Relaxed structures: TbAl2

The amount of Y in TbAl2 was varied, by putting it in place of one Tb atom in cells of 24 and 12 atoms. In each cell the atoms and the lattice relaxed.

TbAl2 (Fd-3m), spin-polarized, relaxed in mBEEF (VASP):
{"group": "Fd-3m", "origin": 2, "cell": {"a": 7.822}, "sites": [["Al", "16d", 0, 0, 0.5], ["Tb", "8a", 0.125, 0.125, 0.125]]}

Y substituting for Tb in TbAl2 (Fd-3m), 12.5% Y, spin-polarized, relaxed in PBEsol (our DFT code):
{"group": "P-43m", "cell": {"a": 7.78}, "sites": [["Al", "4e", 0.3749, 0.3749, 0.3749], ["Al", "12i", 0.125, 0.125, 0.3752], ["Tb", "3c", 0, 0.5, 0.5], ["Tb", "4e", 0.2515, 0.2515, 0.7485], ["Y", "1a", 0, 0, 0]]}

Y substituting for Tb in TbAl2 (Fd-3m), 25% Y, spin-polarized, relaxed in PBEsol (our DFT code):
{"group": "P-4m2", "cell": {"a": 5.505, "c": 7.784}, "sites": [["Al", "4j", 0, 0.25, 0.3749], ["Al", "4k", 0.2504, 0.5, 0.1248], ["Tb", "1c", 0.5, 0.5, 0.5], ["Tb", "2g", 0, 0.5, 0.7464], ["Y", "1a", 0, 0, 0]]}

Y substituting for Tb in TbAl2 (Fd-3m), 25% Y, spin-polarized, relaxed in r2SCAN (VASP) (doubtful: the cells may be in different spin or electronic states, so their differences needn't come from the stated change):
{"group": "P-4m2", "cell": {"a": 5.543, "c": 7.839}, "sites": [["Al", "4j", 0, 0.25, 0.3751], ["Al", "4k", 0.2501, 0.5, 0.1246], ["Tb", "1c", 0.5, 0.5, 0.5], ["Tb", "2g", 0, 0.5, 0.749], ["Y", "1a", 0, 0, 0]]}
